Relaxed structures: LaYTa2O8

In LaYTa2O8, a fraction x of the Ta atoms was replaced by Nb. Every composition used one cell of 12 atoms with 2 of these sites, and the atoms and the lattice relaxed.

LaYTa2O8 (C2), relaxed in LDA (GPAW):
{"group": "C2", "cell": {"a": 6.997, "b": 10.986, "c": 5.041, "beta": 129.78}, "sites": [["La", "2a", 0, 0.867, 0], ["O", "4c", 0.1409, 0.289, 0.895], ["O", "4c", 0.1662, 0.7061, 0.4293], ["O", "4c", 0.2333, 0.5331, 0.9626], ["O", "4c", 0.2379, 0.4719, 0.4536], ["Ta", "2a", 0, 0.4019, 0], ["Ta", "2b", 0, 0.5986, 0.5], ["Y", "2b", 0, 0.1324, 0.5]]}

LaYTaNbO8 (C2), relaxed in LDA (GPAW):
{"group": "C2", "cell": {"a": 7.014, "b": 11.002, "c": 5.041, "beta": 130.19}, "sites": [["La", "2a", 0, 0.8681, 0], ["Nb", "2a", 0, 0.3984, 0], ["O", "4c", 0.1404, 0.2898, 0.8954], ["O", "4c", 0.1662, 0.7062, 0.4284], ["O", "4c", 0.2352, 0.4718, 0.4471], ["O", "4c", 0.2394, 0.534, 0.9624], ["Ta", "2b", 0, 0.5992, 0.5], ["Y", "2b", 0, 0.1307, 0.5]]}

LaYNb2O8 (C2), relaxed in LDA (GPAW):
{"group": "C2", "cell": {"a": 7.055, "b": 11.002, "c": 5.057, "beta": 130.85}, "sites": [["La", "2a", 0, 0.8698, 0], ["Nb", "2a", 0, 0.3968, 0], ["Nb", "2b", 0, 0.6042, 0.5], ["O", "4c", 0.1415, 0.2891, 0.8963], ["O", "4c", 0.1659, 0.7055, 0.4274], ["O", "4c", 0.2372, 0.5343, 0.9528], ["O", "4c", 0.2424, 0.4711, 0.4431], ["Y", "2b", 0, 0.1291, 0.5]]}
